Tetragonal Cs4CrSe4 from first principles

This crystal was built from Cs4CrTe4 (I-42m) by replacing Te by Se.

How was it computed?
We optimised the atoms and lattice with plane-wave PBEsol in VASP, keeping the symmetry. We then ran the hybrid HSE06 (VASP) on the result. For comparison we relaxed it with the machine-learned potential MACE-MPA-0+D3(BJ).

Computing times, on virtual CPUs of a shared Intel Xeon server
Method | k-points | One run
PBEsol (VASP) | 5×5×5 | not given
MGGAC (VASP) | 5×5×5 | not given
MS2 (GPAW) | 5×5×5 | 26 min on 8 CPUs
HSE06 (VASP) | 3×3×3 | not given
HSE03 (VASP) | 3×3×3 | not given
MACE-MPA-0+D3(BJ) | n/a | under 1 s on 1 CPU
PBEsol+DMFT (w2dynamics) | 6×6×6 | not given
One run is the wall time to compute the 9-atom cell from scratch, at fixed geometry with those k-points, plus any analysis of its bands, orbitals and charges, which differs between methods. DMFT's k-points and times are for primitive cells, which can have fewer atoms, and one run covers its bands and all the iterations of its loop.

The spins were started parallel, and another order may lie lower.

Where are the atoms?
The crystal is tetragonal (I-42m). Its primitive cell in extended XYZ format, in Å:
9
Lattice="-3.5427 3.5427 7.0029 3.5427 -3.5427 7.0029 3.5427 3.5427 -7.0029" pbc="T T T"
Cr 0 0 0
Se -2.222 2.222 8.371
Se 2.222 2.222 5.635
Se 2.222 -2.222 8.371
Se 1.321 1.321 -1.368
Cs 1.383 -1.383 5.002
Cs 2.16 2.16 2.001
Cs -1.383 1.383 5.002
Cs 1.383 1.383 9.004

What is known of its stability?
At 0 K, MACE-MPA-0+D3(BJ) finds almost no stiffness against one strain.

What does the calculation predict?
Property | PBEsol | HSE06 | MACE-MPA-0+D3(BJ)
Band gap (eV) | 0.59 | 2.03 | n/a
Formation energy (eV/atom) | −0.940 | n/a | −0.976
Spin moment per atom (μB) | 0.22 | 0.22 | n/a
Volume per atom (Å³) | 39.06 | n/a | 40.37

In PBEsol the valence edge is mainly Cr d and Se p; the conduction edge is mainly Cr d. Dynamical mean-field theory (PBEsol+DMFT in w2dynamics; U = 4.5 eV and J = 0.7 eV on Cr d; a static U of 3 eV on Se p) describes the paramagnet at 600 K. Such results depend on U and J, and a gap is typically 0.6 eV off. The paramagnet is an insulator, whose states are 55% Cr d just below the gap and 48% just above. It has a gap of about 0.6 eV and unscreened d moments of up to 2.2 μB.